Cubic Cs2HfF6 from first principles

Cs2HfF6 was modelled from Cs2HfI6 (Fm-3m) by replacing I by F.

Method
Structure relaxed by HSE06 in the program VASP. Relaxed separately: r2SCAN (VASP) and the machine-learned potential PET-MAD-S 1.6.

Computing times, on virtual CPUs of a shared Intel Xeon server
Method | k-points | One run
HSE06 (VASP) | 4×4×4 | 9.9 min on 16 CPUs
r2SCAN (VASP) | 5×5×5 | 4.4 min on 1 CPU
rSCAN (VASP) | 5×5×5 | 9.2 min on 1 CPU
DD-r2SCANH (VASP) | 3×3×3 | 6 min on 4 CPUs
PET-MAD-S 1.6 | n/a | under 1 s on 1 CPU
One run is the wall time to compute the 9-atom cell from scratch, at fixed geometry with those k-points, plus any analysis of its bands, orbitals and charges, which differs between methods. One run of DD-r2SCANH (VASP) leaves out the run for its permittivity. Semilocal runs correct the energies, forces and stresses of HSE06 (VASP) for a coarse k-mesh, and a single run's time leaves them out.

A machine-learned potential finds that this structure, once disturbed, distorts and gains at least 7 meV per atom.

Structure
The crystal is cubic (Fm-3m). Its primitive cell in fractional coordinates:
a, b, c = 6.618, 6.618, 6.618 Å; α, β, γ = 60°, 60°, 60°
F 0.7874 0.2126 0.2126
F 0.2126 0.7874 0.7874
F 0.2126 0.7874 0.2126
F 0.7874 0.2126 0.7874
F 0.2126 0.2126 0.7874
F 0.7874 0.7874 0.2126
Cs 0.25 0.25 0.25
Cs 0.75 0.75 0.75
Hf 0 0 0

Properties
Property | HSE06 | r2SCAN | PET-MAD-S 1.6
Band gap (eV) | 9.30 | 8.35 | n/a
Formation energy (eV/atom) | −3.603 | −3.739 | −3.707
Volume per atom (Å³) | 22.77 | 21.52 | 21.25
Bulk modulus (GPa) | n/a | n/a | 18
Harmonic-mean electron mass (m_e) | n/a | 0.495 | n/a

In HSE06 the gap is direct; the valence edge is mainly F p; the conduction edge is mainly Cs s, F s and Hf s. Local-orbital LDA in the program SIESTA disagrees on the volume per atom, giving 18.66 Å³. The hybrid DD-r2SCANH in the program VASP disagrees on the band gap, giving 12.95 eV. TASK in the program GPAW has no result, as it didn't converge within the allowed steps.

Stability
At 0 K, PBEsol in the program VASP finds a vibration that is very soft or unstable, though PBEsol in the program GPAW finds no imaginary vibration at the zone centre.